Relaxed structures: CaGaH5

Biaxial strain was applied to CaGaH5 in the (001) plane. Positive strain is tensile. The atoms and the rest of the lattice relaxed, so that the only stress is the imposed one.

CaGaH5 (P21), relaxed in LDA (GPAW):
{"group": "P2_1", "cell": {"a": 4.504, "b": 3.908, "c": 7.721, "beta": 90.01}, "sites": [["Ca", "2a", 0.2501, 0.5167, 0.6493], ["Ga", "2a", 0.2499, 0.4131, 0.145], ["H", "2a", 0.0383, 0.0247, 0.7414], ["H", "2a", 0.2498, 0.022, 0.4785], ["H", "2a", 0.2501, 0.0006, 0.1707], ["H", "2a", 0.2501, 0.55, 0.9501], ["H", "2a", 0.4623, 0.0248, 0.741]]}

CaGaH5 (P21), relaxed in r2SCAN+D3(BJ) (our DFT code):
{"group": "P2_1", "cell": {"a": 4.585, "b": 3.96, "c": 7.936, "beta": 90.01}, "sites": [["Ca", "2a", 0.2498, 0.5133, 0.6521], ["Ga", "2a", 0.2504, 0.414, 0.1433], ["H", "2a", 0.0257, 0.0252, 0.7499], ["H", "2a", 0.249, 0.537, 0.9573], ["H", "2a", 0.2502, 0.0185, 0.4807], ["H", "2a", 0.2507, 0.0186, 0.1676], ["H", "2a", 0.4719, 0.0253, 0.7513]]}

CaGaH5 (P21), relaxed in HSE06 (our DFT code):
{"group": "P2_1", "cell": {"a": 4.625, "b": 3.998, "c": 8.084, "beta": 90.02}, "sites": [["Ca", "2a", 0.2496, 0.5139, 0.6508], ["Ga", "2a", 0.2505, 0.4135, 0.1445], ["H", "2a", 0.025, 0.0251, 0.749], ["H", "2a", 0.2492, 0.5353, 0.9604], ["H", "2a", 0.2502, 0.0199, 0.4816], ["H", "2a", 0.2507, 0.0191, 0.1704], ["H", "2a", 0.4724, 0.0251, 0.7504]]}

CaGaH5 (P21), relaxed in BLYP+D3(BJ) (SIESTA):
{"group": "P2_1", "cell": {"a": 4.552, "b": 3.942, "c": 7.85, "beta": 90.01}, "sites": [["Ca", "2a", 0.2499, 0.5129, 0.6498], ["Ga", "2a", 0.2502, 0.4139, 0.143], ["H", "2a", 0.0292, 0.027, 0.7477], ["H", "2a", 0.2494, 0.5384, 0.954], ["H", "2a", 0.2502, 0.0173, 0.48], ["H", "2a", 0.2505, 0.0152, 0.1679], ["H", "2a", 0.4694, 0.0271, 0.7485]]}

CaGaH5 (P21), +1% biaxial strain in the (001) plane, relaxed in r2SCAN (our DFT code):
{"group": "P2_1", "cell": {"a": 4.658, "b": 4.03, "c": 7.98, "beta": 90.04}, "sites": [["Ca", "2a", 0.2496, 0.5127, 0.6529], ["Ga", "2a", 0.2505, 0.4125, 0.1436], ["H", "2a", 0.0229, 0.025, 0.7513], ["H", "2a", 0.2491, 0.5343, 0.9583], ["H", "2a", 0.2501, 0.0187, 0.4821], ["H", "2a", 0.2508, 0.0235, 0.1671], ["H", "2a", 0.4747, 0.0252, 0.7526]]}

CaGaH5 (P21), +1% biaxial strain in the (001) plane, relaxed in r2SCAN+D3(BJ) (our DFT code):
{"group": "P2_1", "cell": {"a": 4.631, "b": 4.0, "c": 7.878, "beta": 90.0}, "sites": [["Ca", "2a", 0.25, 0.5127, 0.6524], ["Ga", "2a", 0.25, 0.4126, 0.1431], ["H", "2a", 0.025, 0.0247, 0.7508], ["H", "2a", 0.2498, 0.5377, 0.9561], ["H", "2a", 0.2501, 0.0185, 0.4808], ["H", "2a", 0.2502, 0.0209, 0.1656], ["H", "2a", 0.4747, 0.0248, 0.751]]}

CaGaH5 (P21), +1% biaxial strain in the (001) plane, relaxed in HSE06 (our DFT code):
{"group": "P2_1", "cell": {"a": 4.671, "b": 4.039, "c": 8.018, "beta": 90.02}, "sites": [["Ca", "2a", 0.2499, 0.5134, 0.6513], ["Ga", "2a", 0.2502, 0.4122, 0.1441], ["H", "2a", 0.024, 0.0245, 0.7499], ["H", "2a", 0.2495, 0.5357, 0.9586], ["H", "2a", 0.2501, 0.02, 0.4816], ["H", "2a", 0.2505, 0.0215, 0.1681], ["H", "2a", 0.4748, 0.0246, 0.7506]]}

CaGaH5 (P21), +1% biaxial strain in the (001) plane, relaxed in BLYP+D3(BJ) (SIESTA):
{"group": "P2_1", "cell": {"a": 4.598, "b": 3.981, "c": 7.795, "beta": 90.01}, "sites": [["Ca", "2a", 0.2501, 0.488, 0.3498], ["Ga", "2a", 0.2498, 0.587, 0.8569], ["H", "2a", 0.0291, 0.9733, 0.2513], ["H", "2a", 0.2496, 0.9822, 0.8339], ["H", "2a", 0.2498, 0.9832, 0.5197], ["H", "2a", 0.2506, 0.4612, 0.0471], ["H", "2a", 0.4723, 0.9734, 0.252]]}

CaGaH5 (P21), +2% biaxial strain in the (001) plane, relaxed in r2SCAN (our DFT code):
{"group": "P2_1", "cell": {"a": 4.705, "b": 4.07, "c": 7.921, "beta": 90.03}, "sites": [["Ca", "2a", 0.2502, 0.5122, 0.6532], ["Ga", "2a", 0.2503, 0.4112, 0.1433], ["H", "2a", 0.0214, 0.0242, 0.7517], ["H", "2a", 0.2489, 0.5349, 0.9569], ["H", "2a", 0.2503, 0.0187, 0.4822], ["H", "2a", 0.2511, 0.0258, 0.1649], ["H", "2a", 0.4769, 0.0247, 0.7528]]}

CaGaH5 (P21), +2% biaxial strain in the (001) plane, relaxed in PBEsol (our DFT code):
{"group": "P2_1", "cell": {"a": 4.635, "b": 4.033, "c": 7.738, "beta": 90.02}, "sites": [["Ca", "2a", 0.2497, 0.5145, 0.6505], ["Ga", "2a", 0.2504, 0.4097, 0.1448], ["H", "2a", 0.0268, 0.0227, 0.745], ["H", "2a", 0.2489, 0.5451, 0.9541], ["H", "2a", 0.2501, 0.0207, 0.4801], ["H", "2a", 0.2508, 0.0162, 0.1657], ["H", "2a", 0.4707, 0.0228, 0.7464]]}

CaGaH5 (P21), +2% biaxial strain in the (001) plane, relaxed in LDA (GPAW):
{"group": "P2_1", "cell": {"a": 4.594, "b": 3.986, "c": 7.615, "beta": 90.01}, "sites": [["Ca", "2a", 0.25, 0.4838, 0.3511], ["Ga", "2a", 0.2497, 0.5908, 0.8549], ["H", "2a", 0.0352, 0.9768, 0.2586], ["H", "2a", 0.2493, 0.9954, 0.8339], ["H", "2a", 0.2497, 0.9777, 0.5218], ["H", "2a", 0.251, 0.4469, 0.051], ["H", "2a", 0.4666, 0.977, 0.2599]]}

CaGaH5 (P21), +2% biaxial strain in the (001) plane, relaxed in r2SCAN+D3(BJ) (our DFT code):
{"group": "P2_1", "cell": {"a": 4.677, "b": 4.04, "c": 7.824, "beta": 90.01}, "sites": [["Ca", "2a", 0.25, 0.5123, 0.6524], ["Ga", "2a", 0.2501, 0.4112, 0.1429], ["H", "2a", 0.0229, 0.0241, 0.751], ["H", "2a", 0.2496, 0.5383, 0.955], ["H", "2a", 0.2501, 0.0185, 0.4809], ["H", "2a", 0.2503, 0.0233, 0.1634], ["H", "2a", 0.4764, 0.0242, 0.7514]]}

CaGaH5 (P21), +2% biaxial strain in the (001) plane, relaxed in HSE06 (our DFT code):
{"group": "P2_1", "cell": {"a": 4.717, "b": 4.079, "c": 7.957, "beta": 90.03}, "sites": [["Ca", "2a", 0.2501, 0.5131, 0.6516], ["Ga", "2a", 0.2501, 0.4108, 0.1436], ["H", "2a", 0.0224, 0.0237, 0.7505], ["H", "2a", 0.2494, 0.5361, 0.9571], ["H", "2a", 0.2501, 0.0204, 0.4817], ["H", "2a", 0.2506, 0.0238, 0.1658], ["H", "2a", 0.4767, 0.024, 0.751]]}

CaGaH5 (P21), +2% biaxial strain in the (001) plane, relaxed in BLYP+D3(BJ) (SIESTA):
{"group": "P2_1", "cell": {"a": 4.643, "b": 4.021, "c": 7.745, "beta": 90.01}, "sites": [["Ca", "2a", 0.2501, 0.5111, 0.6503], ["Ga", "2a", 0.25, 0.4122, 0.143], ["H", "2a", 0.0266, 0.0262, 0.7484], ["H", "2a", 0.2498, 0.5394, 0.9518], ["H", "2a", 0.2501, 0.0163, 0.4804], ["H", "2a", 0.2502, 0.0204, 0.1641], ["H", "2a", 0.4732, 0.0263, 0.7486]]}

CaGaH5 (P21), +3% biaxial strain in the (001) plane, relaxed in r2SCAN (our DFT code) (doubtful):
{"group": "P2_1", "cell": {"a": 4.751, "b": 4.11, "c": 7.867, "beta": 90.08}, "sites": [["Ca", "2a", 0.2499, 0.5118, 0.6532], ["Ga", "2a", 0.2504, 0.41, 0.143], ["H", "2a", 0.0191, 0.0234, 0.7519], ["H", "2a", 0.2487, 0.5354, 0.9556], ["H", "2a", 0.25, 0.0189, 0.4823], ["H", "2a", 0.2515, 0.0282, 0.1626], ["H", "2a", 0.4785, 0.0241, 0.7532]]}

CaGaH5 (P21), +3% biaxial strain in the (001) plane, relaxed in LDA (GPAW):
{"group": "P2_1", "cell": {"a": 4.639, "b": 4.026, "c": 7.561, "beta": 90.01}, "sites": [["Ca", "2a", 0.2501, 0.4839, 0.3516], ["Ga", "2a", 0.2497, 0.5926, 0.8549], ["H", "2a", 0.033, 0.9778, 0.259], ["H", "2a", 0.2494, 0.9932, 0.8366], ["H", "2a", 0.2498, 0.9775, 0.5219], ["H", "2a", 0.2508, 0.4453, 0.0516], ["H", "2a", 0.4686, 0.9779, 0.2601]]}

CaGaH5 (P21), +3% biaxial strain in the (001) plane, relaxed in r2SCAN+D3(BJ) (our DFT code):
{"group": "P2_1", "cell": {"a": 4.723, "b": 4.079, "c": 7.773, "beta": 90.03}, "sites": [["Ca", "2a", 0.2501, 0.512, 0.6523], ["Ga", "2a", 0.2501, 0.4099, 0.1427], ["H", "2a", 0.0208, 0.0232, 0.7509], ["H", "2a", 0.2493, 0.5391, 0.9539], ["H", "2a", 0.2501, 0.0186, 0.4809], ["H", "2a", 0.2507, 0.0256, 0.1611], ["H", "2a", 0.4783, 0.0235, 0.7515]]}

CaGaH5 (P21), +3% biaxial strain in the (001) plane, relaxed in HSE06 (our DFT code):
{"group": "P2_1", "cell": {"a": 4.764, "b": 4.119, "c": 7.9, "beta": 90.06}, "sites": [["Ca", "2a", 0.2502, 0.5129, 0.6517], ["Ga", "2a", 0.2502, 0.4095, 0.1432], ["H", "2a", 0.0203, 0.0226, 0.7508], ["H", "2a", 0.2491, 0.5366, 0.9556], ["H", "2a", 0.2501, 0.0209, 0.4817], ["H", "2a", 0.2511, 0.026, 0.1633], ["H", "2a", 0.4785, 0.0233, 0.7514]]}

CaGaH5 (P21), +3% biaxial strain in the (001) plane, relaxed in BLYP+D3(BJ) (SIESTA):
{"group": "P2_1", "cell": {"a": 4.689, "b": 4.06, "c": 7.697, "beta": 90.02}, "sites": [["Ca", "2a", 0.2503, 0.5102, 0.6502], ["Ga", "2a", 0.2501, 0.4111, 0.1428], ["H", "2a", 0.0246, 0.0256, 0.7486], ["H", "2a", 0.2496, 0.5403, 0.9506], ["H", "2a", 0.2503, 0.0158, 0.4805], ["H", "2a", 0.2505, 0.0228, 0.1619], ["H", "2a", 0.4748, 0.0259, 0.7489]]}

CaGaH5 (P21), +3% biaxial strain in the (001) plane, other dimensions held, relaxed in r2SCAN (our DFT code):
{"group": "P2_1", "cell": {"a": 4.751, "b": 4.11, "c": 8.041, "beta": 90.04}, "sites": [["Ca", "2a", 0.2498, 0.5121, 0.654], ["Ga", "2a", 0.2502, 0.411, 0.1439], ["H", "2a", 0.0199, 0.0248, 0.7535], ["H", "2a", 0.2496, 0.5307, 0.9593], ["H", "2a", 0.2498, 0.0191, 0.4839], ["H", "2a", 0.2506, 0.0291, 0.1665], ["H", "2a", 0.479, 0.025, 0.7539]]}

CaGaH5 (P21), +3% biaxial strain in the (001) plane, other dimensions held, relaxed in r2SCAN+D3(BJ) (our DFT code):
{"group": "P2_1", "cell": {"a": 4.723, "b": 4.079, "c": 7.936, "beta": 90.02}, "sites": [["Ca", "2a", 0.25, 0.5124, 0.6535], ["Ga", "2a", 0.25, 0.4109, 0.1433], ["H", "2a", 0.0215, 0.0244, 0.7528], ["H", "2a", 0.2499, 0.0191, 0.4826], ["H", "2a", 0.25, 0.5342, 0.957], ["H", "2a", 0.2501, 0.0264, 0.1648], ["H", "2a", 0.4785, 0.0245, 0.7527]]}

CaGaH5 (P21), +3% biaxial strain in the (001) plane, other dimensions held, relaxed in HSE06 (our DFT code):
{"group": "P2_1", "cell": {"a": 4.764, "b": 4.119, "c": 8.086, "beta": 90.01}, "sites": [["Ca", "2a", 0.2497, 0.5133, 0.6523], ["Ga", "2a", 0.2501, 0.4107, 0.1445], ["H", "2a", 0.021, 0.0242, 0.752], ["H", "2a", 0.2497, 0.0209, 0.4836], ["H", "2a", 0.2499, 0.0271, 0.1678], ["H", "2a", 0.2501, 0.5315, 0.9599], ["H", "2a", 0.4789, 0.0241, 0.7519]]}

CaGaH5 (P21), +3% biaxial strain in the (001) plane, other dimensions held, relaxed in BLYP+D3(BJ) (SIESTA):
{"group": "P2_1", "cell": {"a": 4.689, "b": 4.06, "c": 7.85, "beta": 90.01}, "sites": [["Ca", "2a", 0.2499, 0.5109, 0.6513], ["Ga", "2a", 0.2497, 0.4118, 0.1431], ["H", "2a", 0.0259, 0.0266, 0.7508], ["H", "2a", 0.2494, 0.0233, 0.165], ["H", "2a", 0.2495, 0.017, 0.4819], ["H", "2a", 0.2509, 0.5358, 0.9535], ["H", "2a", 0.4758, 0.0265, 0.7496]]}
